Relaxed structures: Cd2Hg3Te5

In Cd2Hg3Te5, every Te atom was replaced by S or Se. Each began in the structure of Cd2Hg3Te5, and the atoms and the lattice relaxed within its symmetry.

Cd2Hg3Te5 (R3m), relaxed in MS-B86bl (VASP):
{"group": "R3m", "cell": {"a": 4.649, "c": 56.827}, "sites": [["Cd", "3a", 0, 0, 0.2], ["Cd", "3a", 0, 0, 0], ["Hg", "3a", 0, 0, 0.4002], ["Hg", "3a", 0, 0, 0.6001], ["Hg", "3a", 0, 0, 0.8], ["Te", "3a", 0, 0, 0.1498], ["Te", "3a", 0, 0, 0.3501], ["Te", "3a", 0, 0, 0.55], ["Te", "3a", 0, 0, 0.7501], ["Te", "3a", 0, 0, 0.9498]]}

Cd2Hg3Te5 (R3m), relaxed in HISS (our DFT code):
{"group": "R3m", "cell": {"a": 4.612, "c": 56.43}, "sites": [["Cd", "3a", 0, 0, 0.7999], ["Cd", "3a", 0, 0, 0.9999], ["Hg", "3a", 0, 0, 0.2], ["Hg", "3a", 0, 0, 0.4], ["Hg", "3a", 0, 0, 0.5999], ["Te", "3a", 0, 0, 0.0501], ["Te", "3a", 0, 0, 0.25], ["Te", "3a", 0, 0, 0.45], ["Te", "3a", 0, 0, 0.65], ["Te", "3a", 0, 0, 0.8501]]}

Cd2Hg3Te5 (R3m), relaxed in LDA (SIESTA):
{"group": "R3m", "cell": {"a": 4.589, "c": 55.989}, "sites": [["Cd", "3a", 0, 0, 0.2002], ["Cd", "3a", 0, 0, 0], ["Hg", "3a", 0, 0, 0.3998], ["Hg", "3a", 0, 0, 0.6001], ["Hg", "3a", 0, 0, 0.8004], ["Te", "3a", 0, 0, 0.1502], ["Te", "3a", 0, 0, 0.3495], ["Te", "3a", 0, 0, 0.5498], ["Te", "3a", 0, 0, 0.7501], ["Te", "3a", 0, 0, 0.95]]}

Cd2Hg3S5 (R3m), relaxed in HISS (our DFT code):
{"group": "R3m", "cell": {"a": 4.152, "c": 50.761}, "sites": [["Cd", "3a", 0, 0, 0.7997], ["Cd", "3a", 0, 0, 0.9999], ["Hg", "3a", 0, 0, 0.1999], ["Hg", "3a", 0, 0, 0.4001], ["Hg", "3a", 0, 0, 0.6002], ["S", "3a", 0, 0, 0.0499], ["S", "3a", 0, 0, 0.25], ["S", "3a", 0, 0, 0.4502], ["S", "3a", 0, 0, 0.6504], ["S", "3a", 0, 0, 0.8498]]}

Cd2Hg3Se5 (R3m), relaxed in MS-B86bl (VASP):
{"group": "R3m", "cell": {"a": 4.389, "c": 53.567}, "sites": [["Cd", "3a", 0, 0, 0.0001], ["Cd", "3a", 0, 0, 0.2002], ["Hg", "3a", 0, 0, 0.3999], ["Hg", "3a", 0, 0, 0.6], ["Hg", "3a", 0, 0, 0.8002], ["Se", "3a", 0, 0, 0.1501], ["Se", "3a", 0, 0, 0.3497], ["Se", "3a", 0, 0, 0.5498], ["Se", "3a", 0, 0, 0.75], ["Se", "3a", 0, 0, 0.95]]}

Cd2Hg3Se5 (R3m), relaxed in HISS (our DFT code):
{"group": "R3m", "cell": {"a": 4.331, "c": 52.958}, "sites": [["Cd", "3a", 0, 0, 0.0001], ["Cd", "3a", 0, 0, 0.2002], ["Hg", "3a", 0, 0, 0.3999], ["Hg", "3a", 0, 0, 0.5999], ["Hg", "3a", 0, 0, 0.8001], ["Se", "3a", 0, 0, 0.1502], ["Se", "3a", 0, 0, 0.3497], ["Se", "3a", 0, 0, 0.5498], ["Se", "3a", 0, 0, 0.75], ["Se", "3a", 0, 0, 0.9501]]}

Cd2Hg3Se5 (R3m), relaxed in LDA (SIESTA):
{"group": "R3m", "cell": {"a": 4.321, "c": 52.732}, "sites": [["Cd", "3a", 0, 0, 0.7996], ["Cd", "3a", 0, 0, 0], ["Hg", "3a", 0, 0, 0.1996], ["Hg", "3a", 0, 0, 0.4001], ["Hg", "3a", 0, 0, 0.6004], ["Se", "3a", 0, 0, 0.0498], ["Se", "3a", 0, 0, 0.2499], ["Se", "3a", 0, 0, 0.4504], ["Se", "3a", 0, 0, 0.6507], ["Se", "3a", 0, 0, 0.8495]]}
